Relaxed structures: CuCo2S4

One point defect at a time was put into CuCo2S4: Cu-on-S antisite; Cu vacancy. The perfect cell has 28 atoms. Its lattice was held, and the atoms relaxed.

CuCo2S4 (I41/amd), relaxed in PBE (VASP):
{"group": "I4_1/amd", "origin": 2, "cell": {"a": 6.702, "c": 9.478}, "sites": [["Co", "8d", 0, 0, 0.5], ["Cu", "4a", 0, 0.25, 0.875], ["S", "16h", 0, 0.0259, 0.2631]]}

A neutral Cu-on-S antisite in CuCo2S4 (I41/amd), 28-atom cell, relaxed in PBE (VASP):
28
Lattice="0 4.7389 -4.7389 0 4.7389 4.7389 9.4778 0 0" pbc="T T T"
S 1.068 3.677 -3.677
S 6.033 3.462 -3.462
Co 8.287 3.542 -3.542
Cu 2.367 2.374 -2.374
Cu 7.327 6.886 -2.148
S 6.037 1.324 -1.324
S 8.122 3.429 -1.28
Co 5.871 3.589 -1.269
S 1.293 6.046 -1.307
Co 8.308 1.199 -1.199
Co 3.513 5.932 -1.193
S 1.066 1.072 -1.072
S 3.674 3.687 -1.07
S 5.76 5.787 -1.048
Cu 4.716 0.014 -0.014
Cu 9.463 4.749 -0.01
S 8.43 1.048 1.041
Co 3.481 3.606 1.133
S 3.674 5.809 1.051
Co 5.871 6.008 1.15
Co 1.2 1.185 1.183
Cu 5.911 3.579 1.16
S 3.458 1.354 1.29
S 1.287 3.438 1.301
S 8.122 6.019 1.309
S 3.458 3.448 3.384
Co 1.2 3.556 3.554
S 8.43 3.698 3.691

A neutral Cu vacancy in CuCo2S4 (I41/amd), 28-atom cell, relaxed in PBE (VASP):
{"group": "P-4m2", "cell": {"a": 6.702, "c": 9.478}, "sites": [["Co", "4j", 0, 0.2535, 0.3742], ["Co", "4k", 0.2488, 0.5, 0.1265], ["Cu", "1a", 0, 0, 0], ["Cu", "2g", 0, 0.5, 0.7495], ["S", "4j", 0, 0.2253, 0.6115], ["S", "4j", 0, 0.276, 0.1384], ["S", "4k", 0.2233, 0.5, 0.362], ["S", "4k", 0.2763, 0.5, 0.8872]]}
